Trigonal BaMgLi2V2O8 from first principles

BaMgLi2V2O8 was modelled from BaMgAg2V2O8 (P-3) by replacing Ag by Li.

We optimised the atoms and lattice with plane-wave HSE06 in our DFT code, keeping the symmetry. For comparison we relaxed it with r2SCAN (our DFT code), the machine-learned potential PET-OMAD-S and r2SCAN+D3(BJ)-ATM (our DFT code).

Computing times, on virtual CPUs of a shared AMD EPYC server
Method | k-points | One run
HSE06 (our DFT code) | 5×5×4 | 48 s on 2 CPUs
r2SCAN (our DFT code) | 5×5×4 | 24 s on 1 CPU
r2SCAN+D3(BJ)-ATM (our DFT code) | 5×5×4 | 20 s on 1 CPU
SCAN+rVV10 (VASP) | 5×5×4 | not given
PET-OMAD-S | n/a | under 1 s on 1 CPU
One run is the wall time to compute the 14-atom cell from scratch, at fixed geometry with those k-points, plus any analysis of its bands, orbitals and charges, which differs between methods.

The crystal is trigonal (P-3). Its primitive cell in POSCAR format:
BaMgLi2V2O8
1.0
4.5265 0 -2.6134
-4.5265 0 -2.6134
0 7.1841 0
O Mg V Li Ba
8 1 2 2 1
Direct
0.3333 0.6667 0.9822
0.6667 0.3333 0.0178
0.04 0.3376 0.68
0.96 0.6624 0.32
0.6624 0.7024 0.68
0.3376 0.2976 0.32
0.2976 0.96 0.68
0.7024 0.04 0.32
0 0 0.5
0.3333 0.6667 0.7485
0.6667 0.3333 0.2515
0.3333 0.6667 0.265
0.6667 0.3333 0.735
0 0 0

Property | Method and value
Band gap (eV) | HSE06 gives 5.65, r2SCAN gives 4.27, r2SCAN+D3(BJ)-ATM gives 4.28
Formation energy (eV/atom) | HSE06 gives −2.702, r2SCAN gives −2.840, r2SCAN+D3(BJ)-ATM gives −2.862
Volume per atom (Å³) | HSE06 gives 12.14, r2SCAN gives 12.12, PET-OMAD-S gives 12.02, r2SCAN+D3(BJ)-ATM gives 11.98
Mean static permittivity | r2SCAN+D3(BJ)-ATM gives 9.5
Bulk modulus (GPa) | PET-OMAD-S gives 81
Harmonic-mean electron mass (m_e) | r2SCAN gives 4.508, r2SCAN+D3(BJ)-ATM gives 4.539

In HSE06 the gap is indirect.

At 0 K, HSE06 finds no imaginary vibration at the zone centre.